Relaxed structures: Ti5Ru4Rh

Films of Ti5Ru4Rh were cut with (110) or (101) faces. Each has the bulk's composition, and bare surfaces. Indices refer to the conventional cell of the ordered crystal (P4/mmm). On the cubic axes of the simpler crystal in which Ru and Rh aren't told apart, (110) is of the type {110} and (101) is of the type {510}. The in-plane lattice was held at the bulk's, and all atoms relaxed.

Ti5Ru4Rh (P4/mmm), relaxed in PBEsol:
{"group": "P4/mmm", "cell": {"a": 3.055, "c": 15.194}, "sites": [["Rh", "1d", 0.5, 0.5, 0.5], ["Ru", "2h", 0.5, 0.5, 0.1001], ["Ru", "2h", 0.5, 0.5, 0.3008], ["Ti", "1a", 0, 0, 0], ["Ti", "2g", 0, 0, 0.1994], ["Ti", "2g", 0, 0, 0.3982]]}

The (110) surface of Ti5Ru4Rh (P4/mmm), 8.6 Å film, relaxed in r2SCAN:
40
Lattice="15.2946 0 0 0 4.3486 0 0 0 19.4798" pbc="T T F"
Ti 6.08 2.174 6.42
Ti 9.214 2.174 6.42
Ti 0 2.174 6.484
Ti 3.055 2.174 6.479
Ti 12.24 2.174 6.479
Ru 1.531 0 6.629
Ru 4.603 0 6.631
Rh 7.647 0 6.64
Ru 10.692 0 6.631
Ru 13.763 0 6.629
Ti 0 0 8.627
Ti 3.051 0 8.626
Ti 6.085 0 8.617
Ti 9.21 0 8.617
Ti 12.244 0 8.626
Ru 4.616 2.174 8.647
Rh 7.647 2.174 8.646
Ru 10.678 2.174 8.647
Ru 1.537 2.174 8.657
Ru 13.757 2.174 8.657
Ru 1.537 0 10.823
Ru 4.616 0 10.832
Rh 7.647 0 10.834
Ru 10.678 0 10.832
Ru 13.757 0 10.823
Ti 0 2.174 10.853
Ti 3.051 2.174 10.853
Ti 6.085 2.174 10.863
Ti 9.21 2.174 10.863
Ti 12.244 2.174 10.853
Ru 4.603 2.174 12.849
Rh 7.647 2.174 12.839
Ru 10.692 2.174 12.849
Ru 1.531 2.174 12.851
Ru 13.763 2.174 12.851
Ti 0 0 12.996
Ti 3.055 0 13.001
Ti 12.24 0 13.001
Ti 6.08 0 13.06
Ti 9.214 0 13.06

The (110) surface of Ti5Ru4Rh (P4/mmm), 8.6 Å film, relaxed in PBEsol:
40
Lattice="15.194 0 0 0 4.3198 0 0 0 19.4798" pbc="T T F"
Ti 6.037 2.16 6.44
Ti 9.157 2.16 6.44
Ti 0 2.16 6.5
Ti 3.034 2.16 6.496
Ti 12.16 2.16 6.496
Ru 1.523 0 6.647
Ru 4.575 0 6.646
Ru 10.619 0 6.646
Ru 13.671 0 6.647
Rh 7.597 0 6.653
Ti 0 0 8.636
Ti 3.03 0 8.636
Ti 6.045 0 8.628
Ti 9.149 0 8.628
Ti 12.164 0 8.636
Rh 7.597 2.16 8.649
Ru 1.527 2.16 8.663
Ru 4.585 2.16 8.653
Ru 10.609 2.16 8.653
Ru 13.667 2.16 8.663
Ru 1.527 0 10.817
Ru 4.585 0 10.826
Rh 7.597 0 10.831
Ru 10.609 0 10.826
Ru 13.667 0 10.817
Ti 0 2.16 10.844
Ti 3.03 2.16 10.843
Ti 12.164 2.16 10.843
Ti 6.045 2.16 10.852
Ti 9.149 2.16 10.852
Ru 1.523 2.16 12.833
Ru 4.575 2.16 12.834
Rh 7.597 2.16 12.827
Ru 10.619 2.16 12.834
Ru 13.671 2.16 12.833
Ti 0 0 12.979
Ti 3.034 0 12.983
Ti 6.037 0 13.04
Ti 9.157 0 13.04
Ti 12.16 0 12.983

The (101) surface of Ti5Ru4Rh (P4/mmm), 12.0 Å film, relaxed in r2SCAN:
40
Lattice="15.6007 0 0 0 3.0749 0 0 0 24.3791" pbc="T T F"
Ti 8.903 0 6.58
Ru 1.149 1.537 6.706
Ti 11.977 0 7.226
Ru 4.277 1.537 7.302
Ti 15.076 0 7.592
Rh 7.334 1.537 7.685
Ti 2.423 0 8.214
Ru 10.206 1.537 8.232
Ti 5.362 0 8.761
Ru 13.179 1.537 8.829
Ti 8.403 0 9.503
Ru 0.574 1.537 9.494
Ti 11.406 0 10.122
Ru 3.601 1.537 10.124
Ti 14.388 0 10.667
Rh 6.582 1.537 10.699
Ti 1.771 0 11.259
Ru 9.58 1.537 11.283
Ti 4.749 0 11.863
Ru 12.591 1.537 11.892
Ti 7.822 0 12.517
Ru 15.58 1.537 12.487
Ti 10.8 0 13.12
Ru 2.991 1.537 13.096
Ti 13.783 0 13.712
Rh 5.988 1.537 13.68
Ti 1.164 0 14.257
Ru 8.97 1.537 14.255
Ti 4.167 0 14.876
Ru 11.997 1.537 14.885
Ru 14.993 1.537 15.55
Ti 7.208 0 15.618
Ru 2.364 1.537 16.147
Ti 10.148 0 16.165
Rh 5.237 1.537 16.694
Ti 13.095 0 16.787
Ru 8.293 1.537 17.077
Ti 0.594 0 17.153
Ru 11.422 1.537 17.673
Ti 3.668 0 17.799

The (101) surface of Ti5Ru4Rh (P4/mmm), 12.0 Å film, relaxed in PBEsol:
40
Lattice="15.498 0 0 0 3.0546 0 0 0 24.3791" pbc="T T F"
Ti 8.87 0 6.622
Ru 1.171 1.527 6.748
Ti 11.906 0 7.233
Ru 4.254 1.527 7.333
Ti 14.977 0 7.631
Rh 7.26 1.527 7.691
Ti 2.417 0 8.259
Ru 10.142 1.527 8.259
Ti 5.338 0 8.802
Ru 13.103 1.527 8.849
Ti 8.351 0 9.505
Ru 0.574 1.527 9.512
Ti 11.33 0 10.124
Ru 3.581 1.527 10.142
Ti 14.289 0 10.677
Rh 6.536 1.527 10.707
Ti 1.758 0 11.278
Ru 9.519 1.527 11.284
Ti 4.716 0 11.88
Ru 12.508 1.527 11.893
Ti 7.772 0 12.499
Ru 15.477 1.527 12.486
Ti 10.73 0 13.101
Ru 2.969 1.527 13.095
Ti 13.696 0 13.702
Rh 5.951 1.527 13.672
Ru 8.907 1.527 14.237
Ti 1.158 0 14.255
Ti 4.137 0 14.874
Ru 11.914 1.527 14.867
Ru 14.882 1.527 15.53
Ti 7.15 0 15.577
Ti 10.071 0 16.12
Ru 2.345 1.527 16.12
Ti 13.008 0 16.748
Rh 5.228 1.527 16.688
Ru 8.233 1.527 17.047
Ti 0.582 0 17.146
Ru 11.317 1.527 17.631
Ti 3.617 0 17.757
